Computed properties of RhLiCu4 (F-43m)

RhLiCu4 was modelled from RhAuCu4 (F-43m) by replacing Au by Li.

r2SCAN: meta-GGA DFT (our DFT code), gave the structure
HSE06: hybrid DFT (our DFT code), relaxed for itself

Computing times, on virtual CPUs of a shared AMD EPYC server
Method | k-points | One run
r2SCAN (our DFT code) | 9×9×9 | 32 s on 1 CPU
LAK (VASP) | 9×9×9 | not given
MS-B86bl (VASP) | 9×9×9 | not given
HSE06 (our DFT code) | 7×7×7 | 38 s on 4 CPUs
HISS (our DFT code) | 7×7×7 | 45 s on 4 CPUs
One run is the wall time to compute the 6-atom cell from scratch, at fixed geometry with those k-points, plus any analysis of its bands, orbitals and charges, which differs between methods.

The plasma energy is the unscreened one, from the bands' slopes on the Fermi surface, which was sampled on a fine grid of its own, and not on the k-mesh. It is not the plasmon's energy, which is shifted by transitions between bands. Among metals that have been measured, Drude fits to optical data mostly come within 10% of such values for simple and noble metals. They are up to about 40% lower for transition metals and their compounds, and lower still for strongly correlated ones. The resistivity is only the part that phonons cause in a perfect, ordered crystal, by the Boltzmann equation with harmonic phonons and no thermal expansion. In tests, half of 74 compounds measured 1.1 to 2 times r2SCAN's value, or 1.2 to 2.1 times PBEsol's, in part from their defects. A quarter measured more, carbides often several times as much, and a few about a third less than was computed. HSE06 tends to make a metal's bands too wide and its moments too large, so a GGA is often nearer to measurement.

Property | Method and value
Formation energy (eV/atom) | r2SCAN gives 0.034, HSE06 gives 0.039
Volume per atom (Å³) | r2SCAN gives 12.49, HSE06 gives 12.87
Resistivity from phonons at 300 K (mean over directions), in μΩ cm | r2SCAN gives 16.3
Drude plasma energy (mean over directions), in eV | r2SCAN gives 4.00

It has no band gap in r2SCAN. It has none in HSE06 or HISS either.

At 0 K, r2SCAN finds no imaginary vibration in a supercell of 162 atoms. In r2SCAN it is unstable against its elements.

data_RhLiCu4
_symmetry_space_group_name_H-M 'F-43m'
_symmetry_Int_Tables_number 216
_cell_length_a 6.692
_cell_length_b 6.692
_cell_length_c 6.692
_cell_angle_alpha 90
_cell_angle_beta 90
_cell_angle_gamma 90
loop_
_atom_site_label
_atom_site_fract_x
_atom_site_fract_y
_atom_site_fract_z
Cu1 0.125 0.125 0.625
Rh1 0 0 0
Li1 0.25 0.25 0.25